Relaxed structures: Rb2Li2SnO4

In Rb2Li2SnO4, every Rb atom was replaced by Na or Cs. Each began in the structure of Rb2Li2SnO4, and the atoms and the lattice relaxed within its symmetry.

Rb2Li2SnO4 (C2/m), relaxed in TM (VASP):
{"group": "C2/m", "cell": {"a": 12.1, "b": 3.332, "c": 6.396, "beta": 108.51}, "sites": [["Li", "4i", 0.1829, 0.5, 0.9915], ["O", "4i", 0.0187, 0.5, 0.7937], ["O", "4i", 0.1822, 0, 0.1294], ["Rb", "4i", 0.1401, 0, 0.56], ["Sn", "2a", 0, 0, 0]]}

Rb2Li2SnO4 (C2/m), relaxed in PBEsol+D3(BJ) (SIESTA):
{"group": "C2/m", "cell": {"a": 12.024, "b": 3.309, "c": 6.276, "beta": 108.79}, "sites": [["Li", "4i", 0.1813, 0.5, 0.9877], ["O", "4i", 0.0187, 0.5, 0.788], ["O", "4i", 0.1844, 0, 0.1351], ["Rb", "4i", 0.1403, 0, 0.5584], ["Sn", "2a", 0, 0, 0]]}

Na2Li2SnO4 (C2/m), relaxed in PBEsol (our DFT code):
{"group": "C2/m", "cell": {"a": 10.981, "b": 3.192, "c": 7.728, "beta": 127.94}, "sites": [["Li", "4i", 0.1568, 0.5, 0.3831], ["Na", "4i", 0.1769, 0, 0.7853], ["O", "4i", 0.0627, 0.5, 0.8826], ["O", "4i", 0.2132, 0, 0.3023], ["Sn", "2a", 0, 0, 0]]}

Na2Li2SnO4 (C2/m), relaxed in PBEsol+D3(BJ) (SIESTA):
{"group": "C2/m", "cell": {"a": 10.797, "b": 3.187, "c": 7.74, "beta": 128.08}, "sites": [["Li", "4i", 0.1552, 0.5, 0.3826], ["Na", "4i", 0.1733, 0, 0.7816], ["O", "4i", 0.0654, 0.5, 0.8824], ["O", "4i", 0.2183, 0, 0.3065], ["Sn", "2a", 0, 0, 0]]}

Cs2Li2SnO4 (C2/m), relaxed in PBEsol (our DFT code):
{"group": "C2/m", "cell": {"a": 12.381, "b": 3.405, "c": 6.645, "beta": 108.34}, "sites": [["Cs", "4i", 0.1429, 0, 0.5719], ["Li", "4i", 0.178, 0.5, 0.9883], ["O", "4i", 0.0164, 0.5, 0.8027], ["O", "4i", 0.177, 0, 0.1116], ["Sn", "2a", 0, 0, 0]]}

Cs2Li2SnO4 (C2/m), relaxed in PBEsol+D3(BJ) (SIESTA):
{"group": "C2/m", "cell": {"a": 12.32, "b": 3.39, "c": 6.492, "beta": 108.07}, "sites": [["Cs", "4i", 0.1421, 0, 0.5655], ["Li", "4i", 0.1793, 0.5, 0.9881], ["O", "4i", 0.0181, 0.5, 0.7967], ["O", "4i", 0.1795, 0, 0.1191], ["Sn", "2a", 0, 0, 0]]}

Cs2Li2SnO4 (C2/m), held on the lattice of Rb2Li2SnO4, relaxed in r2SCAN (our DFT code):
{"group": "C2/m", "cell": {"a": 12.103, "b": 3.321, "c": 6.436, "beta": 109.03}, "sites": [["Cs", "4i", 0.1437, 0, 0.5695], ["Li", "4i", 0.1792, 0.5, 0.9819], ["O", "4i", 0.014, 0.5, 0.798], ["O", "4i", 0.1789, 0, 0.1117], ["Sn", "2a", 0, 0, 0]]}

Cs2Li2SnO4 (C2/m), held on the lattice of Rb2Li2SnO4, relaxed in PBEsol (our DFT code):
{"group": "C2/m", "cell": {"a": 12.096, "b": 3.323, "c": 6.389, "beta": 109.11}, "sites": [["Cs", "4i", 0.1434, 0, 0.5678], ["Li", "4i", 0.1792, 0.5, 0.9826], ["O", "4i", 0.0145, 0.5, 0.7952], ["O", "4i", 0.1798, 0, 0.1151], ["Sn", "2a", 0, 0, 0]]}

Cs2Li2SnO4 (C2/m), held on the lattice of Rb2Li2SnO4, relaxed in TM (VASP):
{"group": "C2/m", "cell": {"a": 12.114, "b": 3.335, "c": 6.391, "beta": 108.57}, "sites": [["Cs", "4i", 0.1435, 0, 0.5682], ["Li", "4i", 0.1786, 0.5, 0.9777], ["O", "4i", 0.0144, 0.5, 0.7937], ["O", "4i", 0.1796, 0, 0.1128], ["Sn", "2a", 0, 0, 0]]}

Cs2Li2SnO4 (C2/m), held on the lattice of Rb2Li2SnO4, relaxed in PBEsol+D3(BJ) (SIESTA):
{"group": "C2/m", "cell": {"a": 12.025, "b": 3.309, "c": 6.278, "beta": 108.82}, "sites": [["Cs", "4i", 0.143, 0, 0.5648], ["Li", "4i", 0.1799, 0.5, 0.9834], ["O", "4i", 0.0163, 0.5, 0.7902], ["O", "4i", 0.1821, 0, 0.1215], ["Sn", "2a", 0, 0, 0]]}
